Computed properties of TiMoInC (P-6m2)

This crystal was modelled from TiVInC (P-6m2) by replacing V by Mo.

The geometry is from r2SCAN (500 eV cutoff) under symmetry constraints. Values from the hybrid HSE06 and PBEsol follow a separate relaxation.

Computing times, on virtual CPUs of a shared AMD EPYC server
Method | k-points | One run
r2SCAN | 15×15×3 | 58 s on 1 CPU
PBEsol | 15×15×3 | 38 s on 1 CPU
r2SCAN+SOC | 15×15×3 | 2.1 min on 1 CPU
HSE06 | 12×12×3 | 44 s on 6 CPUs
One run is the wall time to compute the 8-atom cell from scratch, at fixed geometry with those k-points, plus any analysis of its bands, orbitals and charges, which differs between methods.

The formation energy's elemental references include diamond-cubic C. The resistivity is only the part that phonons cause in a perfect, ordered crystal, by the Boltzmann equation with harmonic phonons and no thermal expansion. In tests, half of 74 compounds measured 1.1 to 2 times r2SCAN's value, or 1.2 to 2.1 times PBEsol's, in part from their defects. A quarter measured more, carbides often several times as much, and a few about a third less than was computed. The mean over directions is the inverse of the mean conductivity, and is near a polycrystal's value. HSE06 tends to make a metal's bands too wide and its moments too large, so a GGA is often nearer to measurement. The density of states is a broadened average over interpolated bands, and can be 20% or more from the value at the Fermi level itself.

The crystal is hexagonal (P-6m2). Its primitive cell in extended XYZ format, in Å:
8
Lattice="3.1045 0 0 -1.5523 2.6886 0 0 0 14.0406" pbc="T T T"
C 1.552 0.896 3.521
C 1.552 0.896 10.519
Ti 0 0 4.612
Ti 0 0 9.429
Mo 0 1.792 2.365
Mo 0 1.792 11.675
In 0 0 0
In 0 1.792 7.02

Property | r2SCAN | HSE06 | PBEsol
Formation energy (eV/atom) | −0.495 | −0.480 | −0.478
Volume per atom (Å³) | 14.65 | 14.45 | 14.34
Resistivity from phonons at 300 K (mean over directions), in μΩ cm | 41.7 | n/a | 37.8
Bulk modulus (GPa) | n/a | n/a | 167
Density of states at E_F (states/eV per atom) | 0.46 | 0.34 | 0.49

It has no band gap in r2SCAN, and the states at the Fermi level are mainly Mo d and Ti d. It has none in HSE06 either.

At 0 K, r2SCAN finds no imaginary vibration in a supercell of 400 atoms.